Relaxed structures: Hf3PtCu2Zn3

The amount of Cd in Hf3PtCu2Zn3 was varied, by putting it in place of one Zn atom in cells of 27 and 18 atoms. In each cell the atoms and the lattice relaxed.

Hf3PtCu2Zn3 (P-62m), relaxed in HSE06:
{"group": "P-62m", "cell": {"a": 6.879, "c": 3.632}, "sites": [["Cu", "2d", "1/3", "2/3", 0.5], ["Hf", "3f", 0, 0.5961, 0], ["Pt", "1a", 0, 0, 0], ["Zn", "3g", 0, 0.2684, 0.5]]}

Cd substituting for Zn in Hf3PtCu2Zn3 (P-62m), 11.1% Cd, relaxed in r2SCAN:
27
Lattice="6.9202 0 -3.5774 -3.4582 -5.9676 -3.5736 -3.4582 5.9676 -3.5736" pbc="T T T"
Zn 0.95 -1.682 -8.99
Zn 0.95 1.682 -8.99
Zn -1.936 0 -8.912
Pt 0.058 0 -7.301
Hf -1.374 -2.464 -7.186
Hf -4.198 0 -7.155
Hf 2.755 0 -7.155
Hf -1.374 2.464 -7.186
Hf 2.029 -3.578 -7.145
Hf 2.029 3.578 -7.145
Cu 3.444 -1.966 -5.412
Zn 0.913 -1.571 -5.388
Cd -1.823 0 -5.38
Zn 5.021 0 -5.376
Zn 0.913 1.571 -5.388
Cu 3.444 1.966 -5.412
Zn -2.49 -4.309 -5.282
Cu 0.002 -3.959 -5.331
Cu -3.479 -2.027 -5.339
Cu -3.479 2.027 -5.339
Cu 0.002 3.959 -5.331
Zn -2.49 4.309 -5.282
Hf 2.818 0 -3.576
Pt 6.87 0 -3.552
Hf -1.342 -2.384 -3.538
Pt 0.104 0 -3.454
Hf -1.342 2.384 -3.538

Cd substituting for Zn in Hf3PtCu2Zn3 (P-62m), 11.1% Cd, relaxed in PBEsol:
27
Lattice="6.9536 0 -3.4779 -3.4743 -5.9897 -3.4732 -3.4743 5.9897 -3.4732" pbc="T T T"
Zn 0.976 -1.726 -8.761
Zn 0.976 1.726 -8.761
Zn -1.989 0 -8.671
Pt 0.054 0 -7.155
Hf -1.366 -2.462 -6.994
Hf 2.747 0 -6.977
Hf -1.366 2.462 -6.994
Hf 2.043 -3.609 -6.942
Hf -4.239 0 -6.946
Hf 2.043 3.609 -6.942
Cu 3.453 -1.967 -5.271
Cu 3.453 1.967 -5.271
Cu 0 -3.963 -5.175
Cu -3.484 -2.025 -5.187
Zn 0.918 -1.565 -5.242
Cd -1.824 0 -5.237
Zn 4.998 0 -5.212
Zn 0.918 1.565 -5.242
Cu -3.484 2.025 -5.187
Cu 0 3.963 -5.175
Zn -2.478 -4.284 -5.105
Zn -2.478 4.284 -5.105
Hf 2.796 0 -3.468
Pt 6.898 0 -3.453
Hf -1.321 -2.358 -3.43
Hf -1.321 2.358 -3.43
Pt 0.102 0 -3.298

Cd substituting for Zn in Hf3PtCu2Zn3 (P-62m), 11.1% Cd, relaxed in HSE06:
27
Lattice="6.9646 0 -3.5993 -3.4804 -6.0105 -3.5956 -3.4804 6.0105 -3.5956" pbc="T T T"
Pt -0.044 0 -10.76
Zn 0.953 -1.687 -9.044
Zn -1.939 0 -8.969
Zn 0.953 1.687 -9.044
Pt 0.058 0 -7.347
Hf 2.046 -3.606 -7.187
Hf -1.382 -2.481 -7.231
Hf -4.228 0 -7.199
Hf 2.773 0 -7.201
Hf -1.382 2.481 -7.231
Hf 2.046 3.606 -7.187
Cu 0.001 -3.987 -5.362
Cu -3.496 -2.039 -5.378
Cu 3.468 -1.979 -5.44
Zn 0.913 -1.57 -5.423
Cd -1.827 0 -5.417
Zn 5.066 0 -5.403
Zn 0.913 1.57 -5.423
Cu -3.496 2.039 -5.378
Cu 3.468 1.979 -5.44
Cu 0.001 3.987 -5.362
Zn -2.514 -4.352 -5.315
Zn -2.514 4.352 -5.315
Hf -1.352 -2.395 -3.562
Hf 2.83 0 -3.597
Hf -1.352 2.395 -3.562
Pt 0.099 0 -3.478

Cd substituting for Zn in Hf3PtCu2Zn3 (P-62m), 16.7% Cd, relaxed in r2SCAN:
{"group": "Amm2", "cell": {"a": 7.134, "b": 11.973, "c": 6.954}, "sites": [["Cd", "2a", 0, 0, 0.7357], ["Cu", "4d", 0, 0.1704, 0.4939], ["Cu", "4e", 0.5, 0.1658, 0.5009], ["Hf", "4c", 0.2534, 0, 0.3961], ["Hf", "8f", 0.2518, 0.2019, 0.8016], ["Pt", "4c", 0.2748, 0, 0.0067], ["Zn", "2b", 0.5, 0, 0.7167], ["Zn", "4d", 0, 0.1306, 0.1306], ["Zn", "4e", 0.5, 0.1442, 0.1425]]}

Cd substituting for Zn in Hf3PtCu2Zn3 (P-62m), 16.7% Cd, relaxed in PBEsol:
{"group": "Amm2", "cell": {"a": 7.015, "b": 11.959, "c": 6.952}, "sites": [["Cd", "2a", 0, 0, 0.7341], ["Cu", "4d", 0, 0.1703, 0.4942], ["Cu", "4e", 0.5, 0.1658, 0.5007], ["Hf", "4c", 0.2536, 0, 0.3941], ["Hf", "8f", 0.252, 0.201, 0.8027], ["Pt", "4c", 0.2763, 0, 0.0061], ["Zn", "2b", 0.5, 0, 0.714], ["Zn", "4d", 0, 0.1311, 0.1314], ["Zn", "4e", 0.5, 0.1454, 0.1439]]}

Cd substituting for Zn in Hf3PtCu2Zn3 (P-62m), 16.7% Cd, relaxed in HSE06:
{"group": "Amm2", "cell": {"a": 7.173, "b": 12.059, "c": 7.001}, "sites": [["Cd", "2a", 0, 0, 0.738], ["Cu", "4d", 0, 0.17, 0.4945], ["Cu", "4e", 0.5, 0.1659, 0.5009], ["Hf", "4c", 0.254, 0, 0.3952], ["Hf", "8f", 0.2521, 0.2013, 0.8022], ["Pt", "4c", 0.2772, 0, 0.0063], ["Zn", "2b", 0.5, 0, 0.7168], ["Zn", "4d", 0, 0.1288, 0.1289], ["Zn", "4e", 0.5, 0.1441, 0.1425]]}
